Relaxed structures: Nb2C

In Nb2C, one Nb atom in 18 was replaced by Al, Sr or Y. All runs used one cell of 27 atoms, in which the atoms and the lattice relaxed.

Nb2C (P-3m1), relaxed in HSE03:
{"group": "P-3m1", "cell": {"a": 3.116, "c": 4.965}, "sites": [["C", "1a", 0, 0, 0], ["Nb", "2d", "1/3", "2/3", 0.7503]]}

Al substituting for Nb in Nb2C (P-3m1), 1 in 18, relaxed in r2SCAN:
{"group": "R3m", "cell": {"a": 9.38, "c": 14.896}, "sites": [["Al", "3a", 0, 0, 0.9749], ["C", "9b", 0.1075, 0.5537, 0.5541], ["C", "9b", 0.1106, 0.5553, 0.2222], ["C", "9b", 0.1108, 0.5554, 0.8896], ["Nb", "3a", 0, 0, 0.3071], ["Nb", "3a", 0, 0, 0.6374], ["Nb", "9b", 0.22, 0.11, 0.1381], ["Nb", "9b", 0.2202, 0.1101, 0.8062], ["Nb", "9b", 0.2219, 0.4439, 0.1389], ["Nb", "18c", 0.0002, 0.33, 0.9721]]}

Al substituting for Nb in Nb2C (P-3m1), 1 in 18, relaxed in PBEsol:
{"group": "R3m", "cell": {"a": 9.313, "c": 14.788}, "sites": [["Al", "3a", 0, 0, 0.9747], ["C", "9b", 0.1077, 0.5538, 0.5543], ["C", "9b", 0.1106, 0.5553, 0.2221], ["C", "9b", 0.1108, 0.5554, 0.8897], ["Nb", "3a", 0, 0, 0.307], ["Nb", "3a", 0, 0, 0.6372], ["Nb", "9b", 0.2201, 0.1101, 0.1383], ["Nb", "9b", 0.2202, 0.1101, 0.8061], ["Nb", "9b", 0.222, 0.444, 0.139], ["Nb", "18c", 0.0002, 0.3303, 0.9721]]}

Al substituting for Nb in Nb2C (P-3m1), 1 in 18, relaxed in r2SCAN+D3(BJ)-ATM:
{"group": "R3m", "cell": {"a": 9.356, "c": 14.852}, "sites": [["Al", "3a", 0, 0, 0.9748], ["C", "9b", 0.1076, 0.5538, 0.5542], ["C", "9b", 0.1105, 0.5553, 0.2223], ["C", "9b", 0.1108, 0.5554, 0.8897], ["Nb", "3a", 0, 0, 0.3073], ["Nb", "3a", 0, 0, 0.6376], ["Nb", "9b", 0.22, 0.11, 0.1379], ["Nb", "9b", 0.2202, 0.1101, 0.806], ["Nb", "9b", 0.2219, 0.4439, 0.1388], ["Nb", "18c", 0.0002, 0.33, 0.9723]]}

Al substituting for Nb in Nb2C (P-3m1), 1 in 18, relaxed in HSE06:
{"group": "R3m", "cell": {"a": 9.33, "c": 14.835}, "sites": [["Al", "3a", 0, 0, 0.9761], ["C", "9b", 0.1071, 0.5535, 0.5542], ["C", "9b", 0.1107, 0.5553, 0.2221], ["C", "9b", 0.111, 0.5555, 0.8895], ["Nb", "3a", 0, 0, 0.3067], ["Nb", "3a", 0, 0, 0.6369], ["Nb", "9b", 0.2199, 0.11, 0.1384], ["Nb", "9b", 0.2202, 0.1101, 0.8068], ["Nb", "9b", 0.2218, 0.4437, 0.1391], ["Nb", "18c", 0, 0.3299, 0.9717]]}

Al substituting for Nb in Nb2C (P-3m1), 1 in 18, relaxed in HSE03:
{"group": "R3m", "cell": {"a": 9.335, "c": 14.841}, "sites": [["Al", "3a", 0, 0, 0.9757], ["C", "9b", 0.1071, 0.5536, 0.5541], ["C", "9b", 0.1106, 0.5553, 0.2222], ["C", "9b", 0.111, 0.5555, 0.8895], ["Nb", "3a", 0, 0, 0.3068], ["Nb", "3a", 0, 0, 0.6368], ["Nb", "9b", 0.2199, 0.11, 0.1384], ["Nb", "9b", 0.2202, 0.1101, 0.8067], ["Nb", "9b", 0.2219, 0.4437, 0.1391], ["Nb", "18c", 0.0001, 0.33, 0.9717]]}

Sr substituting for Nb in Nb2C (P-3m1), 1 in 18, relaxed in r2SCAN:
{"group": "R3m", "cell": {"a": 9.492, "c": 15.034}, "sites": [["C", "9b", 0.1005, 0.5503, 0.5529], ["C", "9b", 0.1107, 0.2214, 0.5532], ["C", "9b", 0.1111, 0.2222, 0.223], ["Nb", "3a", 0, 0, 0.3065], ["Nb", "3a", 0, 0, 0.6336], ["Nb", "9b", 0.2202, 0.4404, 0.8097], ["Nb", "9b", 0.2209, 0.4419, 0.136], ["Nb", "9b", 0.2212, 0.1106, 0.8058], ["Nb", "18c", 0.0056, 0.3357, 0.3043], ["Sr", "3a", 0, 0, 0.9928]]}

Sr substituting for Nb in Nb2C (P-3m1), 1 in 18, relaxed in PBEsol:
{"group": "R3m", "cell": {"a": 9.411, "c": 14.92}, "sites": [["C", "9b", 0.102, 0.551, 0.5537], ["C", "9b", 0.1109, 0.2217, 0.5532], ["C", "9b", 0.111, 0.2221, 0.2225], ["Nb", "3a", 0, 0, 0.3061], ["Nb", "3a", 0, 0, 0.6337], ["Nb", "9b", 0.2203, 0.4406, 0.8094], ["Nb", "9b", 0.2205, 0.1102, 0.8059], ["Nb", "9b", 0.2212, 0.4424, 0.1363], ["Nb", "18c", 0.0054, 0.3352, 0.304], ["Sr", "3a", 0, 0, 0.9935]]}

Sr substituting for Nb in Nb2C (P-3m1), 1 in 18, relaxed in r2SCAN+D3(BJ)-ATM:
{"group": "R3m", "cell": {"a": 9.465, "c": 14.985}, "sites": [["C", "9b", 0.1008, 0.5504, 0.5529], ["C", "9b", 0.1107, 0.2215, 0.5533], ["C", "9b", 0.1111, 0.2222, 0.2229], ["Nb", "3a", 0, 0, 0.3067], ["Nb", "3a", 0, 0, 0.6339], ["Nb", "9b", 0.2202, 0.4404, 0.8093], ["Nb", "9b", 0.221, 0.4419, 0.1359], ["Nb", "9b", 0.2211, 0.1105, 0.8055], ["Nb", "18c", 0.0055, 0.3356, 0.3045], ["Sr", "3a", 0, 0, 0.9931]]}

Sr substituting for Nb in Nb2C (P-3m1), 1 in 18, relaxed in HSE06:
{"group": "R3m", "cell": {"a": 9.438, "c": 14.969}, "sites": [["C", "9b", 0.1006, 0.5503, 0.553], ["C", "9b", 0.1107, 0.2213, 0.553], ["C", "9b", 0.1111, 0.2222, 0.2231], ["Nb", "3a", 0, 0, 0.3063], ["Nb", "3a", 0, 0, 0.6328], ["Nb", "9b", 0.2203, 0.4406, 0.8101], ["Nb", "9b", 0.2207, 0.4415, 0.1362], ["Nb", "9b", 0.2214, 0.1107, 0.8061], ["Nb", "18c", 0.0056, 0.3359, 0.304], ["Sr", "3a", 0, 0, 0.9927]]}

Sr substituting for Nb in Nb2C (P-3m1), 1 in 18, relaxed in HSE03:
{"group": "R3m", "cell": {"a": 9.442, "c": 14.978}, "sites": [["C", "9b", 0.1007, 0.5503, 0.553], ["C", "9b", 0.1107, 0.2214, 0.5531], ["C", "9b", 0.1111, 0.2222, 0.223], ["Nb", "3a", 0, 0, 0.3063], ["Nb", "3a", 0, 0, 0.6329], ["Nb", "9b", 0.2203, 0.4407, 0.8101], ["Nb", "9b", 0.2208, 0.4417, 0.1362], ["Nb", "9b", 0.2213, 0.1107, 0.8062], ["Nb", "18c", 0.0056, 0.3358, 0.3039], ["Sr", "3a", 0, 0, 0.9927]]}

Y substituting for Nb in Nb2C (P-3m1), 1 in 18, relaxed in r2SCAN:
{"group": "R3m", "cell": {"a": 9.464, "c": 15.044}, "sites": [["C", "9b", 0.1025, 0.5512, 0.5537], ["C", "9b", 0.1107, 0.2213, 0.5538], ["C", "9b", 0.1109, 0.2217, 0.2232], ["Nb", "3a", 0, 0, 0.3065], ["Nb", "3a", 0, 0, 0.6351], ["Nb", "9b", 0.2207, 0.4414, 0.809], ["Nb", "9b", 0.2209, 0.4418, 0.1368], ["Nb", "9b", 0.221, 0.1105, 0.8054], ["Nb", "18c", 0.0037, 0.3355, 0.3049], ["Y", "3a", 0, 0, 0.983]]}

Y substituting for Nb in Nb2C (P-3m1), 1 in 18, relaxed in PBEsol:
{"group": "R3m", "cell": {"a": 9.386, "c": 14.938}, "sites": [["C", "9b", 0.1035, 0.5518, 0.5543], ["C", "9b", 0.1107, 0.2215, 0.5537], ["C", "9b", 0.1109, 0.2217, 0.2229], ["Nb", "3a", 0, 0, 0.3061], ["Nb", "3a", 0, 0, 0.635], ["Nb", "9b", 0.2207, 0.4414, 0.809], ["Nb", "9b", 0.2207, 0.1103, 0.8056], ["Nb", "9b", 0.221, 0.4421, 0.137], ["Nb", "18c", 0.0038, 0.3353, 0.3047], ["Y", "3a", 0, 0, 0.9834]]}

Y substituting for Nb in Nb2C (P-3m1), 1 in 18, relaxed in r2SCAN+D3(BJ)-ATM:
{"group": "R3m", "cell": {"a": 9.439, "c": 14.999}, "sites": [["C", "9b", 0.1026, 0.5513, 0.5538], ["C", "9b", 0.1107, 0.2213, 0.5538], ["C", "9b", 0.1109, 0.2217, 0.2231], ["Nb", "3a", 0, 0, 0.3067], ["Nb", "3a", 0, 0, 0.6353], ["Nb", "9b", 0.2207, 0.4413, 0.8087], ["Nb", "9b", 0.2209, 0.4418, 0.1366], ["Nb", "9b", 0.221, 0.1105, 0.8052], ["Nb", "18c", 0.0037, 0.3355, 0.3051], ["Y", "3a", 0, 0, 0.9832]]}

Y substituting for Nb in Nb2C (P-3m1), 1 in 18, relaxed in HSE06:
{"group": "R3m", "cell": {"a": 9.413, "c": 14.985}, "sites": [["C", "9b", 0.1023, 0.5511, 0.5537], ["C", "9b", 0.1107, 0.2213, 0.5538], ["C", "9b", 0.1109, 0.2217, 0.2232], ["Nb", "3a", 0, 0, 0.3062], ["Nb", "3a", 0, 0, 0.6346], ["Nb", "9b", 0.2208, 0.4417, 0.8093], ["Nb", "9b", 0.2208, 0.4417, 0.1371], ["Nb", "9b", 0.2209, 0.1105, 0.8059], ["Nb", "18c", 0.0035, 0.3357, 0.3046], ["Y", "3a", 0, 0, 0.9826]]}

Y substituting for Nb in Nb2C (P-3m1), 1 in 18, relaxed in HSE03:
{"group": "R3m", "cell": {"a": 9.417, "c": 14.992}, "sites": [["C", "9b", 0.1024, 0.5512, 0.5537], ["C", "9b", 0.1107, 0.2214, 0.5538], ["C", "9b", 0.1109, 0.2218, 0.2232], ["Nb", "3a", 0, 0, 0.3062], ["Nb", "3a", 0, 0, 0.6346], ["Nb", "9b", 0.2208, 0.4416, 0.8093], ["Nb", "9b", 0.2209, 0.4418, 0.1372], ["Nb", "9b", 0.221, 0.1105, 0.8059], ["Nb", "18c", 0.0035, 0.3356, 0.3046], ["Y", "3a", 0, 0, 0.9827]]}
